WVC2 (Amm2)

WVC2 was built from WMoC2 (Amm2; itself made from MoC by substitution) by replacing Mo by V.

How was it computed?
Structure relaxed by r2SCAN in our DFT code. Relaxed separately: PBEsol (our DFT code).

Computing times, on virtual CPUs of a shared AMD EPYC server
Method | k-points | One run
r2SCAN (our DFT code) | 12×7×7 | 67 s on 1 CPU
PBEsol (our DFT code) | 12×7×7 | 46 s on 1 CPU
MS-PBEl (VASP) | 12×7×7 | not given
SCAN (VASP) | 12×7×7 | not given
HSE06 (our DFT code) | 10×6×6 | 83 s on 4 CPUs
PBEsol+DMFT (w2dynamics) | 14×8×8 | not given
One run is the wall time to compute the 8-atom cell from scratch, at fixed geometry with those k-points, plus any analysis of its bands, orbitals and charges, which differs between methods. DMFT's k-points and times are for primitive cells, which can have fewer atoms, and one run covers its bands and all the iterations of its loop.

The formation energy's elemental references include diamond-cubic C. The resistivity is only the part that phonons cause in a perfect, ordered crystal, by the Boltzmann equation with harmonic phonons and no thermal expansion. In tests, half of 74 compounds measured 1.1 to 2 times r2SCAN's value, or 1.2 to 2.1 times PBEsol's, in part from their defects. A quarter measured more, carbides often several times as much, and a few about a third less than was computed. Spin-orbit coupling is left out, and can matter with W: in tests with Ta, W, Re, Ir and Pt, leaving it out put the resistivity 4 to 36% low. With a mean free path under about 3 nm a real metal's resistivity begins to saturate. That is left out, and may be why PBEsol puts titanium's and vanadium's about 25% high. Vanadium's is 60% high in r2SCAN, which makes its coupling too strong. The mean over directions is the inverse of the mean conductivity, and is near a polycrystal's value.

What does the calculation predict?
Property | r2SCAN | PBEsol
Formation energy (eV/atom) | −0.205 | −0.202
Volume per atom (Å³) | 9.84 | 9.69
Resistivity from phonons at 300 K (mean over directions), in μΩ cm | 69.6 | 38.2
Bulk modulus (GPa) | n/a | 350

It has no band gap in r2SCAN, and the states at the Fermi level are mainly V d and W d. It has none in HSE06 either. Dynamical mean-field theory (PBEsol+DMFT in w2dynamics; U = 4.9 eV and J = 0.64 eV on V d) describes the paramagnet at 600 K. Such results depend on U and J. The paramagnet is a Fermi liquid. It has a mass enhancement of 1.2 and no large unscreened d moment.

What is known of its stability?
At 0 K, r2SCAN finds no imaginary vibration in a supercell of 128 atoms.

Where are the atoms?
The crystal is orthorhombic (Amm2). Its primitive cell in extended XYZ format, in Å:
8
Lattice="2.8838 0 0 0 2.7466 4.9715 0 -2.7466 4.9715" pbc="T T T"
C 1.442 -1.364 4.147
C 0 -1.346 6.629
C 1.442 1.364 4.147
C 0 1.346 6.629
V 0 0 4.974
V 1.442 0 7.448
W 0 0 9.932
W 1.442 0 2.494